Relaxed structures: InGaSeTe

Biaxial strain was applied to InGaSeTe in the (001) plane. Positive strain is tensile. Indices refer to the conventional cell of the ordered crystal (Ima2). On the tetragonal axes of the simpler crystal in which Se and Te aren't told apart, (001) is of the type {100}. The atoms and the rest of the lattice relaxed, so that the only stress is the imposed one.

InGaSeTe (Ima2), unstable to distortion according to a learned potential, relaxed in PBE (VASP):
{"group": "Ima2", "cell": {"a": 6.591, "b": 8.442, "c": 8.399}, "sites": [["Ga", "4a", 0, 0, 0.7429], ["In", "4a", 0, 0, 0.2474], ["Se", "4b", 0.25, 0.1538, 0.5883], ["Te", "4b", 0.25, 0.6766, 0.4213]]}

InGaSeTe (Ima2), -0.75% biaxial strain in the (001) plane, relaxed in PBE (VASP):
{"group": "Ima2", "cell": {"a": 6.541, "b": 8.379, "c": 8.456}, "sites": [["Ga", "4a", 0, 0, 0.7436], ["In", "4a", 0, 0, 0.2454], ["Se", "4b", 0.25, 0.1549, 0.589], ["Te", "4b", 0.25, 0.6778, 0.422]]}

InGaSeTe (Ima2), -0.75% biaxial strain in the (001) plane, relaxed in r2SCAN (VASP):
{"group": "Ima2", "cell": {"a": 6.476, "b": 8.327, "c": 8.412}, "sites": [["Ga", "4a", 0, 0, 0.7429], ["In", "4a", 0, 0, 0.247], ["Se", "4b", 0.25, 0.1535, 0.5898], ["Te", "4b", 0.25, 0.6761, 0.4204]]}

InGaSeTe (Ima2), +0.75% biaxial strain in the (001) plane, relaxed in PBE (VASP):
{"group": "Ima2", "cell": {"a": 6.64, "b": 8.505, "c": 8.346}, "sites": [["Ga", "4a", 0, 0, 0.7423], ["In", "4a", 0, 0, 0.2495], ["Se", "4b", 0.25, 0.1527, 0.5877], ["Te", "4b", 0.25, 0.6753, 0.4206]]}

InGaSeTe (Ima2), +0.75% biaxial strain in the (001) plane, relaxed in r2SCAN (VASP):
{"group": "Ima2", "cell": {"a": 6.574, "b": 8.452, "c": 8.311}, "sites": [["Ga", "4a", 0, 0, 0.742], ["In", "4a", 0, 0, 0.2502], ["Se", "4b", 0.25, 0.1514, 0.5889], ["Te", "4b", 0.25, 0.6739, 0.419]]}

InGaSeTe (Ima2), +1.5% biaxial strain in the (001) plane, relaxed in PBE (VASP):
{"group": "Ima2", "cell": {"a": 6.689, "b": 8.569, "c": 8.296}, "sites": [["Ga", "4a", 0, 0, 0.7416], ["In", "4a", 0, 0, 0.2517], ["Se", "4b", 0.25, 0.1515, 0.5869], ["Te", "4b", 0.25, 0.6739, 0.4198]]}

InGaSeTe (Ima2), +1.5% biaxial strain in the (001) plane, relaxed in r2SCAN (VASP):
{"group": "Ima2", "cell": {"a": 6.622, "b": 8.515, "c": 8.263}, "sites": [["Ga", "4a", 0, 0, 0.7414], ["In", "4a", 0, 0, 0.252], ["Se", "4b", 0.25, 0.1503, 0.5883], ["Te", "4b", 0.25, 0.6727, 0.4183]]}

InGaSeTe (Ima2), +1.5% biaxial strain in the (001) plane, other dimensions held, relaxed in PBE (VASP):
{"group": "Ima2", "cell": {"a": 6.689, "b": 8.569, "c": 8.398}, "sites": [["Ga", "4a", 0, 0, 0.7423], ["In", "4a", 0, 0, 0.2498], ["Se", "4b", 0.25, 0.1508, 0.5888], ["Te", "4b", 0.25, 0.6738, 0.4191]]}

InGaSeTe (Ima2), +1.5% biaxial strain in the (001) plane, other dimensions held, relaxed in r2SCAN (VASP):
{"group": "Ima2", "cell": {"a": 6.622, "b": 8.515, "c": 8.36}, "sites": [["Ga", "4a", 0, 0, 0.7416], ["In", "4a", 0, 0, 0.2514], ["Se", "4b", 0.25, 0.1497, 0.5896], ["Te", "4b", 0.25, 0.6724, 0.4174]]}
